Relaxed structures from a DFT study of Na on As's site in As2Se3 (P21/c)

They can include metastable forms and reference structures, such as a clean host or a free molecule. Learned potentials proposed many of the starting structures, and made any amorphous part.

A periodic cell (As23NaSe36, charge +2), relaxed in r2SCAN+rVV10:
60
Lattice="0 9.9959 0 0.1042 0 12.0943 12.9675 0 0.0064" pbc="T T T"
As 3.788 6.847 0.109
As 8.089 6.756 0.123
As 12.44 6.856 0.092
Se 0.101 8.921 1.113
Se 8.727 8.79 1.196
Se 4.462 8.855 1.207
Se 10.555 2.038 1.461
Se 1.95 2.059 1.504
Se 6.304 2.099 1.51
Se 6.554 5.88 1.819
Se 10.949 5.917 1.772
Se 2.243 5.984 1.817
As 10.326 7.992 2.819
As 1.655 8.101 2.8
As 5.996 7.983 2.859
As 0.316 2.906 3.084
As 9.087 3.035 3.19
As 4.938 3.093 3.256
Se 12.741 0.798 4.082
Se 4.33 0.919 4.16
Se 8.666 0.893 4.237
Se 8.933 6.918 4.521
Se 0.28 7.023 4.527
Se 4.543 6.965 4.544
Se 10.692 3.869 4.806
Se 6.513 3.8 4.933
Se 1.808 3.606 5.092
As 11.502 1.868 5.838
As 7.116 1.705 5.936
As 2.922 1.536 5.99
As 10.317 8.115 6.122
As 5.983 8.163 6.124
As 1.66 8.267 6.125
Se 0.312 3.254 6.895
Se 6.561 6.134 7.25
Se 2.321 6.259 7.225
Se 11.019 6.145 7.268
Se 4.212 2.933 7.527
Se 8.517 2.875 7.594
Se 8.692 8.976 7.749
Se 4.514 9.131 7.84
Se 0.164 9.142 7.88
Na 10.563 0.881 8.829
As 8.152 6.915 8.893
As 12.562 7.029 8.907
As 3.889 7.058 8.897
As 7.004 1.948 9.285
As 2.798 2.043 9.327
Se 11.15 3.598 10.182
Se 6.494 4.113 10.225
Se 2.363 4.229 10.278
Se 6.799 7.984 10.608
Se 11.096 8.021 10.587
Se 2.499 8.098 10.612
Se 12.638 1.879 10.785
Se 8.533 1.139 10.989
Se 4.333 1.238 11.008
As 9.357 3.218 11.887
As 5.013 3.327 11.986
As 0.858 3.553 12.05

A periodic cell (As47NaSe72, charge +2), relaxed in r2SCAN+rVV10:
120
Lattice="0.1042 9.9959 12.0943 -0.1042 9.9959 -12.0943 -12.9675 9.9959 -0.0064" pbc="T T T"
Se -2.492 11.987 -10.612
Se -6.429 15.875 -10.25
As -11.35 18.017 -9.264
As -3.951 12.985 -8.892
Se -0.335 10.815 -7.981
Se -4.433 10.874 -7.825
Se -12.766 16.999 -7.544
Se -8.437 16.995 -7.524
Se -2.367 13.852 -7.27
Se -6.604 13.776 -7.205
As -6.01 11.707 -6.156
As -1.523 11.884 -6.194
As -10.196 21.532 -6.126
As -2.749 8.171 -5.991
As -11.382 18.226 -5.947
As -7.032 18.224 -5.937
Se -12.703 23.304 -5.223
Se -2.078 6.169 -4.878
Se -10.762 16.197 -4.863
Se -6.423 16.184 -4.854
Se -2.063 16.171 -4.826
Se -8.936 12.998 -4.569
Se -8.897 22.912 -4.59
Se -4.6 12.882 -4.517
Se -4.366 9.007 -4.336
Se -12.879 19.114 -4.196
Se -8.549 19.109 -4.224
Se -4.228 19.075 -4.197
As -4.878 6.918 -3.222
As -0.522 6.995 -3.215
Na -2.505 10.861 -3.222
As -9.169 17.002 -3.219
As -4.849 16.975 -3.193
As -0.47 16.998 -3.197
As -10.354 11.99 -2.85
As -6.128 11.973 -2.818
As -10.273 22.02 -2.777
As -5.957 21.952 -2.842
Se -2.266 4.089 -1.863
Se -1.947 13.627 -1.869
Se -10.953 14.121 -1.879
Se -6.666 14.127 -1.876
Se -10.71 24.183 -1.799
Se -6.222 7.968 -1.477
Se -1.964 7.998 -1.506
Se -10.562 18.02 -1.491
Se -6.256 17.99 -1.475
Se -1.899 17.975 -1.475
Se -0.469 11.878 -1.317
Se -0.1 1.215 -1.178
Se -8.678 21.195 -1.168
Se -4.388 21.182 -1.172
Se -8.796 11.234 -1.141
Se -4.594 11.161 -1.113
As -3.736 13.213 -0.182
As -12.481 13.302 -0.179
As -3.77 3.256 -0.131
As -8.168 13.319 -0.137
As -8.025 23.239 -0.095
As -12.179 23.478 0.011
As -4.816 6.733 0.122
As -0.513 6.81 0.089
As -4.861 16.743 0.11
As -9.187 16.766 0.109
As -0.488 16.766 0.112
As -9.107 26.786 0.109
Se -12.876 18.875 1.117
Se -8.461 8.828 1.193
Se -4.193 8.784 1.194
Se -8.536 18.802 1.181
Se -4.219 18.781 1.179
Se -12.818 28.809 1.18
Se -10.952 21.978 1.447
Se -2.415 12.035 1.451
Se -11.097 12.053 1.477
Se -6.746 12.108 1.472
Se -6.651 21.971 1.498
Se -1.984 5.91 1.816
Se -10.745 15.941 1.818
Se -6.373 15.89 1.837
Se -2.003 15.882 1.805
Se -10.596 25.91 1.844
As -2.597 8.005 2.847
As -6.973 17.995 2.846
As -2.624 17.98 2.807
As -11.29 18.071 2.799
As -6.901 7.993 2.851
As -12.689 12.914 3.069
As -8.075 13.07 3.248
As -3.807 13.05 3.202
As -12.4 22.99 3.195
As -8.072 22.994 3.212
Se -8.672 10.898 4.15
Se -4.372 10.906 4.158
Se -0.041 10.879 4.178
Se -8.692 20.887 4.21
Se -4.022 16.939 4.523
Se -3.996 6.977 4.573
Se -12.657 17.024 4.554
Se -8.404 16.973 4.555
Se -2.171 13.789 4.831
Se -6.498 13.79 4.91
Se -10.844 23.789 4.859
Se -11.132 13.62 5.027
As -5.835 11.716 5.926
As -1.562 11.731 5.899
As -10.207 21.739 5.926
As -6.985 18.201 6.133
As -11.267 18.283 6.144
As -2.61 8.205 6.183
Se -10.6 16.244 7.216
Se -6.381 16.152 7.231
Se -4.449 12.965 7.512
Se -0.176 12.966 7.504
Se -12.774 19.112 7.879
Se -8.44 19.124 7.873
As -9.031 17.028 8.896
As -1.581 11.96 9.236
Se -6.44 14.08 10.243
Se -10.424 18.035 10.634

A periodic cell (As23NaSe36, charge +2), relaxed in r2SCAN+rVV10:
60
Lattice="0 9.9959 0 0.1042 0 12.0943 12.9675 0 0.0064" pbc="T T T"
As 8.099 6.752 0.142
As 12.447 6.848 0.11
As 3.792 6.865 0.126
Se 0.09 8.919 1.125
Se 8.745 8.784 1.215
Se 4.469 8.869 1.23
Se 10.57 2.036 1.487
Se 1.931 2.076 1.526
Se 6.31 2.104 1.543
Se 6.557 5.891 1.838
Se 10.96 5.906 1.795
Se 2.247 6 1.833
As 10.334 7.979 2.842
As 1.648 8.114 2.817
As 6.002 7.994 2.881
As 0.281 2.897 3.11
As 9.096 3.022 3.223
As 4.951 3.108 3.292
Se 12.736 0.781 4.099
Se 4.33 0.934 4.182
Se 8.668 0.877 4.261
Se 8.942 6.907 4.546
Se 0.284 7.025 4.547
Se 4.546 6.976 4.562
Se 10.699 3.839 4.848
Se 6.542 3.803 4.961
Se 1.772 3.598 5.136
As 11.483 1.818 5.869
As 2.927 1.546 6.019
As 7.129 1.702 5.965
As 10.327 8.107 6.143
As 5.982 8.17 6.149
As 1.663 8.271 6.145
Se 0.294 3.198 6.943
Se 2.33 6.26 7.239
Se 6.557 6.139 7.276
Se 11.034 6.13 7.276
Se 4.218 2.946 7.553
Se 8.546 2.863 7.618
Se 8.704 8.97 7.775
Se 0.164 9.135 7.905
Se 4.52 9.145 7.864
As 8.159 6.906 8.912
As 12.571 7.012 8.918
As 3.89 7.069 8.914
Na 10.571 0.794 8.973
As 7.016 1.951 9.303
As 2.812 2.061 9.364
Se 11.115 3.654 10.212
Se 6.511 4.115 10.253
Se 2.392 4.252 10.317
Se 6.815 7.986 10.627
Se 11.097 7.998 10.597
Se 2.5 8.113 10.628
Se 12.634 1.946 10.759
Se 4.352 1.249 11.034
Se 8.527 1.153 11.029
As 9.358 3.23 11.931
As 5.023 3.337 12.019
As 0.865 3.582 12.07

A periodic cell (As47NaSe72, charge +2), relaxed in r2SCAN+rVV10:
120
Lattice="0.1042 9.9959 12.0943 -0.1042 9.9959 -12.0943 -12.9675 9.9959 -0.0064" pbc="T T T"
Se -2.493 11.985 -10.612
Se -6.43 15.881 -10.251
As -11.351 18.022 -9.267
As -3.95 12.981 -8.889
Se -0.335 10.808 -7.977
Se -4.439 10.87 -7.828
Se -12.76 16.999 -7.546
Se -8.435 17.002 -7.526
Se -2.366 13.844 -7.262
Se -6.599 13.777 -7.203
As -6.007 11.709 -6.153
As -1.534 11.867 -6.19
As -10.202 21.534 -6.123
As -2.747 8.167 -5.994
As -11.378 18.226 -5.948
As -7.03 18.228 -5.937
Se -12.715 23.285 -5.209
Se -2.077 6.164 -4.88
Se -10.758 16.197 -4.864
Se -6.425 16.186 -4.855
Se -2.06 16.173 -4.829
Se -8.939 13.004 -4.57
Se -8.901 22.917 -4.59
Se -4.595 12.876 -4.512
Se -4.367 9.005 -4.341
Se -12.878 19.11 -4.195
Se -8.548 19.114 -4.225
Se -4.224 19.076 -4.2
As -4.881 6.918 -3.227
As -0.519 6.989 -3.218
Na -2.496 10.806 -3.17
As -9.168 17.008 -3.219
As -4.848 16.976 -3.196
As -0.469 17 -3.198
As -10.358 11.995 -2.851
As -6.131 11.976 -2.816
As -10.271 22.029 -2.772
As -5.959 21.957 -2.843
Se -2.267 4.087 -1.865
Se -1.973 13.66 -1.862
Se -10.959 14.125 -1.877
Se -6.667 14.131 -1.877
Se -10.699 24.197 -1.8
Se -6.218 7.972 -1.479
Se -1.965 7.989 -1.508
Se -10.563 18.026 -1.493
Se -6.252 17.993 -1.477
Se -1.899 17.98 -1.478
Se -0.479 11.918 -1.338
Se -0.099 1.216 -1.178
Se -8.673 21.201 -1.168
Se -4.391 21.183 -1.174
Se -8.8 11.242 -1.141
Se -4.602 11.166 -1.106
As -3.748 13.218 -0.17
As -12.484 13.304 -0.176
As -3.769 3.256 -0.132
As -8.172 13.328 -0.138
As -8.02 23.244 -0.095
As -12.177 23.5 0.005
As -4.815 6.733 0.12
As -0.508 6.809 0.088
As -4.858 16.746 0.108
As -9.188 16.773 0.107
As -0.488 16.771 0.109
As -9.105 26.797 0.106
Se -12.879 18.876 1.115
Se -8.458 8.837 1.192
Se -4.187 8.782 1.192
Se -8.535 18.808 1.179
Se -4.213 18.783 1.178
Se -12.821 28.814 1.179
Se -10.964 21.985 1.433
Se -2.418 12.036 1.452
Se -11.101 12.056 1.482
Se -6.754 12.116 1.475
Se -6.649 21.975 1.5
Se -1.98 5.908 1.815
Se -10.745 15.945 1.817
Se -6.373 15.894 1.834
Se -2.002 15.879 1.801
Se -10.59 25.916 1.842
As -2.594 8.001 2.847
As -6.973 18 2.843
As -2.62 17.977 2.806
As -11.291 18.076 2.796
As -6.898 8 2.85
As -12.701 12.909 3.073
As -3.807 13.047 3.204
As -12.406 22.996 3.191
As -8.067 23.002 3.213
As -8.079 13.081 3.252
Se -8.68 10.909 4.15
Se -4.375 10.905 4.16
Se -0.038 10.886 4.175
Se -8.694 20.895 4.209
Se -4.022 16.936 4.52
Se -3.995 6.974 4.571
Se -12.655 17.026 4.551
Se -8.405 16.978 4.551
Se -2.169 13.784 4.832
Se -6.497 13.793 4.912
Se -10.849 23.794 4.855
Se -11.15 13.62 5.039
As -5.837 11.718 5.928
As -1.562 11.726 5.899
As -10.21 21.745 5.924
As -6.987 18.204 6.13
As -11.266 18.287 6.14
As -2.608 8.206 6.18
Se -10.6 16.249 7.215
Se -6.388 16.155 7.229
Se -4.448 12.967 7.511
Se -0.176 12.964 7.503
Se -12.774 19.114 7.876
Se -8.442 19.133 7.869
As -9.031 17.037 8.893
As -1.58 11.957 9.235
Se -6.436 14.086 10.242
Se -10.424 18.044 10.632

A periodic cell (As23NaSe36, charge -1, atomic moments summing to 0.6 μB), relaxed in r2SCAN+rVV10:
60
Lattice="0 9.9959 0 0.1042 0 12.0943 12.9675 0 0.0064" pbc="T T T"
As 3.763 6.755 0.138
As 8.095 6.775 0.147
As 12.352 6.689 0.153
Se 0.032 8.758 1.184
Se 4.392 8.822 1.173
Se 8.755 8.828 1.188
Se 1.996 1.982 1.426
Se 6.303 2.046 1.453
Se 10.632 1.993 1.506
Se 2.249 5.902 1.844
Se 6.564 5.942 1.855
Se 10.841 5.887 1.888
As 1.628 8.019 2.843
As 5.967 8.063 2.844
As 10.306 8.028 2.868
As 0.569 2.928 3.118
As 4.867 2.988 3.216
As 9.222 2.984 3.237
Se 12.995 0.814 4.143
Se 8.566 0.87 4.215
Se 4.333 0.897 4.259
Se 0.257 6.982 4.579
Se 4.588 7.029 4.581
Se 8.903 6.985 4.582
Se 2.163 3.812 4.75
Se 10.797 3.713 4.897
Se 6.448 3.826 4.875
As 2.682 1.81 5.922
As 7.101 1.784 5.931
As 11.533 1.664 5.963
As 1.63 8.225 6.186
As 10.357 8.152 6.167
As 5.989 8.25 6.182
Se 2.303 6.169 7.208
Se 6.679 6.207 7.24
Se 10.943 6.093 7.259
Se 12.904 2.737 7.504
Se 4.128 2.99 7.508
Se 8.57 2.97 7.542
Se 4.458 9.064 7.895
Se 8.848 9.072 7.87
Se 0.117 8.994 7.955
As 3.869 6.939 8.89
As 12.501 6.855 8.938
As 8.229 6.981 8.93
Na 11.016 1.246 9.187
As 2.7 1.994 9.258
As 7.121 2.031 9.265
Se 2.15 4.157 10.165
Se 6.524 4.142 10.254
Se 11.161 4.029 10.396
Se 2.469 7.96 10.611
Se 6.818 8.019 10.628
Se 11.113 7.956 10.627
Se 4.364 1.232 10.883
Se 8.71 1.277 10.926
Se 0.348 1.139 11.103
As 0.46 3.37 11.777
As 4.989 3.259 11.961
As 9.503 3.349 11.958

A periodic cell (As47NaSe72, charge +1, atomic moments summing to 0.7 μB), relaxed in r2SCAN+rVV10:
120
Lattice="0.1042 9.9959 12.0943 -0.1042 9.9959 -12.0943 -12.9675 9.9959 -0.0064" pbc="T T T"
Se -2.482 12.005 -10.63
Se -6.459 15.892 -10.249
As -11.37 18.053 -9.264
As -3.886 13.001 -8.889
Se -0.164 10.869 -7.988
Se -4.445 10.882 -7.876
Se -12.768 17.025 -7.532
Se -8.458 17.009 -7.523
Se -6.597 13.779 -7.206
Se -2.308 13.818 -7.245
As -5.976 11.708 -6.177
As -1.491 11.837 -6.172
As -10.363 21.694 -6.168
As -2.741 8.184 -5.988
As -7.055 18.237 -5.931
As -11.384 18.263 -5.936
Se -2.08 6.173 -4.881
Se -10.768 16.218 -4.868
Se -6.432 16.187 -4.864
Se -2.042 16.153 -4.854
Se -12.921 23.063 -4.88
Se -8.918 12.999 -4.588
Se -8.969 22.947 -4.573
Se -4.557 12.881 -4.544
Se -4.348 9.012 -4.319
Se -12.889 19.11 -4.176
Se -8.566 19.104 -4.215
Se -4.231 19.06 -4.201
Na -2.446 10.907 -3.258
As -4.873 6.917 -3.222
As -0.525 6.983 -3.212
As -9.169 16.995 -3.216
As -4.853 16.959 -3.202
As -0.472 16.981 -3.206
As -10.335 11.995 -2.866
As -6.087 11.97 -2.844
As -10.321 22.022 -2.776
As -5.99 21.971 -2.844
Se -2.279 4.095 -1.864
Se -10.929 14.121 -1.89
Se -6.618 14.112 -1.878
Se -1.99 13.641 -1.814
Se -10.753 24.189 -1.793
Se -6.236 7.956 -1.484
Se -1.969 7.997 -1.51
Se -10.565 18.022 -1.494
Se -6.249 17.973 -1.477
Se -1.915 17.965 -1.494
Se -0.095 1.212 -1.199
Se -8.765 11.229 -1.177
Se -0.513 11.897 -1.239
Se -8.699 21.207 -1.174
Se -4.415 21.188 -1.182
Se -4.56 11.148 -1.142
As -12.436 13.274 -0.169
As -3.777 3.249 -0.127
As -3.772 13.199 -0.142
As -8.134 13.296 -0.14
As -8.046 23.25 -0.101
As -12.198 23.508 0.035
As -4.835 6.734 0.126
As -0.525 6.813 0.094
As -4.855 16.733 0.113
As -9.188 16.775 0.104
As -0.498 16.774 0.104
As -9.129 26.791 0.105
Se -12.888 18.892 1.099
Se -8.48 8.837 1.179
Se -4.208 8.789 1.184
Se -8.512 18.812 1.164
Se -4.21 18.781 1.166
Se -12.845 28.82 1.172
Se -11.015 12.056 1.428
Se -2.449 12.026 1.491
Se -6.734 12.077 1.471
Se -10.955 22.007 1.463
Se -6.661 21.994 1.488
Se -1.995 5.929 1.827
Se -6.375 15.888 1.833
Se -2.011 15.89 1.806
Se -10.737 15.973 1.816
Se -10.631 25.938 1.839
As -2.619 8.026 2.847
As -6.962 18.002 2.835
As -2.618 17.996 2.808
As -11.297 18.109 2.783
As -6.928 8.015 2.85
As -12.476 13.006 3.141
As -8.132 13.045 3.221
As -3.849 13.039 3.226
As -12.415 22.993 3.202
As -8.065 23.014 3.212
Se -8.727 10.918 4.184
Se -4.41 10.904 4.196
Se -0.049 10.882 4.187
Se -8.683 20.9 4.201
Se -8.404 16.997 4.543
Se -4.02 16.956 4.526
Se -12.665 17.062 4.527
Se -4.003 6.986 4.574
Se -2.207 13.787 4.845
Se -10.929 13.777 4.878
Se -6.559 13.795 4.893
Se -10.854 23.795 4.86
As -5.904 11.735 5.933
As -1.571 11.737 5.904
As -10.2 21.747 5.917
As -6.986 18.215 6.127
As -11.274 18.285 6.139
As -2.608 8.2 6.183
Se -10.633 16.233 7.202
Se -6.366 16.166 7.215
Se -4.488 12.972 7.506
Se -0.183 12.978 7.498
Se -12.783 19.107 7.876
Se -8.452 19.114 7.865
As -9.054 17.009 8.872
As -1.583 11.972 9.236
Se -6.462 14.098 10.241
Se -10.436 18.027 10.613

A periodic cell (As23NaSe36, charge +1, atomic moments summing to 0.6 μB), relaxed in r2SCAN+rVV10:
60
Lattice="0 9.9959 0 0.1042 0 12.0943 12.9675 0 0.0064" pbc="T T T"
As 8.085 6.813 0.134
As 12.436 6.848 0.117
As 3.767 6.864 0.127
Se 0.107 8.917 1.132
Se 4.419 8.896 1.207
Se 8.736 8.854 1.195
Se 10.636 2.077 1.436
Se 1.901 2.099 1.538
Se 6.232 2.189 1.5
Se 2.233 5.998 1.835
Se 6.546 5.971 1.837
Se 10.928 5.963 1.812
As 1.651 8.107 2.829
As 10.319 8.056 2.835
As 5.982 8.076 2.863
As 0.286 2.921 3.082
As 9.147 3.032 3.149
As 4.887 3.153 3.27
Se 12.75 0.832 4.158
Se 8.63 0.924 4.219
Se 4.307 0.988 4.183
Se 8.921 7.006 4.546
Se 0.276 7.027 4.555
Se 4.562 7.047 4.57
Se 10.672 3.884 4.822
Se 6.5 3.861 4.914
Se 1.798 3.648 5.101
As 7.112 1.782 5.931
As 11.502 1.901 5.901
As 2.902 1.596 6.022
As 10.332 8.192 6.14
As 1.646 8.288 6.147
As 5.989 8.246 6.161
Se 0.3 3.321 6.916
Se 2.349 6.282 7.23
Se 6.617 6.213 7.256
Se 10.954 6.185 7.265
Se 4.198 2.989 7.535
Se 8.505 2.958 7.591
Se 8.743 9.078 7.8
Se 0.153 9.126 7.898
Se 4.509 9.169 7.882
As 8.186 7 8.919
As 12.528 7.006 8.91
As 3.892 7.076 8.918
Na 10.622 0.978 9.039
As 7.014 2.033 9.302
As 2.721 2.07 9.298
Se 11.103 3.826 10.13
Se 2.225 4.224 10.252
Se 6.447 4.184 10.25
Se 11.102 8.025 10.601
Se 2.479 8.105 10.617
Se 6.806 8.061 10.624
Se 12.899 1.441 10.824
Se 4.27 1.294 10.992
Se 8.551 1.282 11.013
As 9.491 3.373 11.814
As 0.62 3.383 11.917
As 4.919 3.38 11.973

A periodic cell (As23NaSe36, charge +2), relaxed in HSE06:
60
Lattice="0 9.9959 0 0.1042 0 12.0943 12.9675 0 0.0064" pbc="T T T"
As 3.781 6.847 0.14
As 12.44 6.851 0.132
As 8.084 6.749 0.166
Se 4.441 8.848 1.237
Se 8.723 8.773 1.232
Se 0.072 8.907 1.154
Se 1.846 2.091 1.446
Se 6.317 2.086 1.548
Se 10.584 2.067 1.503
Se 6.541 5.913 1.846
Se 10.948 5.939 1.805
Se 2.224 6.016 1.823
As 1.631 8.112 2.821
As 5.976 7.997 2.885
As 10.317 7.996 2.851
As 0.271 2.926 3.073
As 9.136 3.006 3.256
As 4.984 3.079 3.293
Se 12.737 0.828 4.069
Se 4.351 0.934 4.192
Se 8.714 0.884 4.299
Se 8.954 6.923 4.551
Se 0.282 7.048 4.554
Se 4.546 6.988 4.57
Se 10.732 3.846 4.845
Se 1.831 3.589 5.049
Se 6.551 3.759 4.969
As 11.55 1.856 5.866
As 2.904 1.549 5.987
As 7.151 1.678 5.971
As 10.311 8.106 6.16
As 1.659 8.248 6.163
As 5.962 8.157 6.165
Se 0.364 3.24 6.861
Se 2.315 6.245 7.249
Se 6.542 6.137 7.285
Se 11.008 6.142 7.289
Se 4.204 2.885 7.545
Se 8.532 2.825 7.631
Se 8.678 8.937 7.777
Se 0.166 9.087 7.91
Se 4.492 9.103 7.861
As 8.137 6.889 8.918
As 3.871 7.043 8.915
As 12.554 6.989 8.924
Na 10.588 0.685 8.992
As 7.044 1.932 9.333
As 2.823 2.064 9.374
Se 10.96 3.864 10.338
Se 6.52 4.077 10.269
Se 2.459 4.239 10.341
Se 12.533 2.165 10.619
Se 6.818 7.957 10.641
Se 11.098 7.959 10.605
Se 2.504 8.068 10.635
Se 4.355 1.25 11.034
Se 8.575 1.183 11.047
As 5.039 3.31 12.031
As 9.293 3.254 12.017
As 0.85 3.644 12.026

A periodic cell (As23NaSe36, charge +1, net moment 1 μB), relaxed in HSE06:
60
Lattice="0 9.9959 0 0.1042 0 12.0943 12.9675 0 0.0064" pbc="T T T"
As 0.761 3.54 0.012
As 3.783 6.827 0.123
As 12.445 6.826 0.112
As 8.09 6.73 0.159
Se 0.054 8.888 1.131
Se 4.455 8.844 1.192
Se 8.733 8.768 1.202
Se 10.522 2.03 1.537
Se 2.006 2.083 1.482
Se 6.261 2.091 1.521
Se 6.542 5.916 1.841
Se 10.959 5.942 1.804
Se 2.229 6.039 1.816
As 10.321 8.004 2.836
As 1.634 8.145 2.8
As 5.981 8.014 2.858
As 0.518 2.999 3.176
As 9.111 3.009 3.264
As 4.878 3.06 3.267
Se 12.917 0.866 4.086
Se 4.27 0.947 4.219
Se 8.581 0.891 4.249
Se 8.959 6.93 4.535
Se 0.293 7.079 4.532
Se 4.554 7.017 4.552
Se 10.75 3.787 4.844
Se 2.014 3.736 4.937
Se 6.439 3.772 4.944
As 2.724 1.669 5.943
As 7.056 1.697 5.939
As 11.554 1.792 5.858
As 10.331 8.096 6.151
As 5.97 8.179 6.156
As 1.662 8.261 6.164
Se 0.128 2.983 7.179
Se 6.573 6.146 7.247
Se 11.028 6.106 7.245
Se 2.306 6.231 7.22
Se 4.1 2.904 7.543
Se 8.466 2.842 7.58
Se 8.722 8.937 7.78
Se 0.151 9.062 7.906
Se 4.489 9.074 7.858
Na 10.598 0.912 8.836
As 8.16 6.882 8.897
As 3.872 7.001 8.887
As 12.559 6.95 8.899
As 7.002 1.937 9.295
As 2.744 2.03 9.342
Se 11.045 3.64 10.346
Se 6.501 4.073 10.253
Se 2.327 4.19 10.306
Se 6.824 7.924 10.623
Se 11.107 7.929 10.58
Se 2.511 8.033 10.609
Se 12.542 1.922 10.893
Se 8.521 1.132 10.993
Se 4.321 1.253 10.987
As 9.296 3.167 11.992
As 4.999 3.303 11.997

A periodic cell (As23NaSe36), relaxed in HSE06:
60
Lattice="0 9.9959 0 0.1042 0 12.0943 12.9675 0 0.0064" pbc="T T T"
As 0.832 3.582 0.044
As 3.779 6.844 0.132
As 12.441 6.803 0.137
As 8.085 6.736 0.174
Se 0.018 8.898 1.119
Se 8.747 8.781 1.196
Se 4.452 8.878 1.173
Se 2.106 2.099 1.438
Se 6.274 2.067 1.514
Se 10.502 2.017 1.565
Se 10.954 5.941 1.842
Se 2.245 6.08 1.843
Se 6.529 5.947 1.856
As 5.973 8.062 2.849
As 1.613 8.201 2.793
As 10.316 8.018 2.85
As 0.63 3.035 3.146
As 4.849 3.049 3.249
As 9.114 3.03 3.281
Se 0.105 0.894 4.029
Se 8.48 0.909 4.208
Se 4.243 0.963 4.248
Se 8.944 6.946 4.544
Se 0.292 7.13 4.532
Se 4.552 7.077 4.555
Se 10.806 3.708 4.832
Se 2.146 3.863 4.809
Se 6.405 3.806 4.925
As 11.537 1.652 5.808
As 7.019 1.739 5.932
As 2.608 1.813 5.906
As 10.347 8.075 6.167
As 5.969 8.23 6.165
As 1.636 8.295 6.196
Se 11.002 6.05 7.236
Se 2.304 6.24 7.198
Se 6.576 6.186 7.236
Se 12.87 2.57 7.454
Se 4.059 2.945 7.524
Se 8.498 2.865 7.536
Se 8.768 8.949 7.81
Se 4.479 9.084 7.874
Se 0.099 8.994 7.95
Na 10.72 1.008 8.81
As 12.547 6.85 8.896
As 8.166 6.888 8.898
As 3.858 7 8.878
As 2.738 2.048 9.323
As 7.048 1.967 9.26
Se 6.551 4.083 10.254
Se 2.332 4.207 10.278
Se 11.067 3.654 10.426
Se 6.83 7.925 10.627
Se 11.109 7.866 10.58
Se 2.491 8.019 10.605
Se 4.37 1.266 10.923
Se 8.566 1.141 10.95
Se 12.559 1.952 11.029
As 9.29 3.158 12.026
As 5.031 3.288 11.988

A periodic cell (As23NaSe36, charge -2), relaxed in HSE06:
60
Lattice="0 9.9959 0 0.1042 0 12.0943 12.9675 0 0.0064" pbc="T T T"
As 12.335 6.719 0.141
As 3.751 6.751 0.171
As 8.113 6.794 0.17
Se 0.076 8.787 1.153
Se 4.367 8.816 1.189
Se 8.742 8.858 1.185
Se 6.232 2.056 1.445
Se 10.588 2.026 1.491
Se 2.115 2.059 1.47
Se 2.219 5.928 1.851
Se 6.571 5.991 1.862
Se 10.817 5.961 1.866
As 1.591 8.034 2.846
As 5.954 8.095 2.844
As 10.304 8.085 2.847
As 0.715 3.029 3.119
As 4.811 2.996 3.205
As 9.199 3.005 3.201
Se 0.106 0.931 4.09
Se 8.534 0.927 4.219
Se 4.314 0.933 4.295
Se 0.238 7.015 4.588
Se 4.615 7.068 4.588
Se 8.917 7.084 4.574
Se 10.773 3.746 4.838
Se 6.425 3.837 4.822
Se 2.267 3.858 4.78
As 11.603 1.747 5.876
As 7.05 1.823 5.907
As 2.689 1.852 5.952
As 1.61 8.2 6.209
As 10.348 8.209 6.189
As 5.978 8.259 6.213
Se 6.694 6.231 7.243
Se 10.901 6.15 7.251
Se 2.279 6.161 7.252
Se 12.961 2.86 7.389
Se 8.48 2.995 7.523
Se 4.087 2.988 7.559
Se 0.108 8.987 7.936
Se 4.443 9.029 7.914
Se 8.833 9.081 7.882
As 3.853 6.916 8.902
As 12.447 6.882 8.942
As 8.241 6.991 8.93
Na 11.031 1.602 9.13
As 2.608 1.94 9.271
As 7.094 2.045 9.272
Se 2.102 4.053 10.236
Se 6.466 4.119 10.278
Se 11.075 4.195 10.521
Se 2.483 7.929 10.629
Se 6.831 7.978 10.64
Se 11.114 7.992 10.634
Se 0.254 1.011 10.843
Se 4.3 1.21 10.872
Se 8.704 1.337 10.909
As 0.553 3.034 11.882
As 4.912 3.227 11.948
As 9.445 3.396 11.973

A periodic cell (As23NaSe36, charge -1, net moment 1 μB), relaxed in HSE06:
60
Lattice="0 9.9959 0 0.1042 0 12.0943 12.9675 0 0.0064" pbc="T T T"
As 12.323 6.725 0.117
As 3.737 6.773 0.149
As 8.096 6.794 0.161
Se 0.014 8.809 1.121
Se 4.375 8.822 1.179
Se 8.731 8.846 1.193
Se 1.961 1.999 1.433
Se 10.613 2.042 1.514
Se 6.262 2.088 1.476
Se 2.191 5.966 1.827
Se 6.552 5.979 1.847
Se 10.824 5.954 1.853
As 1.584 8.077 2.801
As 5.95 8.077 2.837
As 10.294 8.066 2.851
As 0.593 2.972 3.143
As 4.867 3.036 3.224
As 9.278 3.001 3.276
Se 0.06 0.867 4.148
Se 4.329 0.948 4.251
Se 8.596 0.921 4.262
Se 0.251 7.031 4.549
Se 8.914 7.039 4.569
Se 4.596 7.069 4.581
Se 2.142 3.801 4.806
Se 10.849 3.707 4.948
Se 6.459 3.828 4.861
As 2.753 1.803 5.927
As 7.084 1.802 5.935
As 11.584 1.656 5.95
As 1.615 8.209 6.189
As 10.337 8.176 6.179
As 5.978 8.255 6.195
Se 2.287 6.168 7.218
Se 6.678 6.232 7.246
Se 10.889 6.126 7.262
Se 4.165 3.014 7.501
Se 12.954 2.688 7.564
Se 8.493 2.987 7.557
Se 0.091 8.973 7.917
Se 4.439 9.043 7.889
Se 8.819 9.076 7.858
As 3.847 6.936 8.882
As 12.443 6.874 8.931
As 8.229 6.996 8.926
Na 10.775 1.48 9.122
As 2.779 1.982 9.233
As 7.069 2.056 9.304
Se 2.178 4.072 10.241
Se 6.458 4.149 10.286
Se 11.008 4.153 10.461
Se 2.473 7.943 10.604
Se 6.822 7.992 10.632
Se 11.086 7.973 10.611
Se 0.227 1.125 10.675
Se 4.367 1.235 10.902
Se 8.623 1.34 10.992
As 0.556 3.141 11.834
As 4.948 3.265 11.98
As 9.43 3.414 12.007
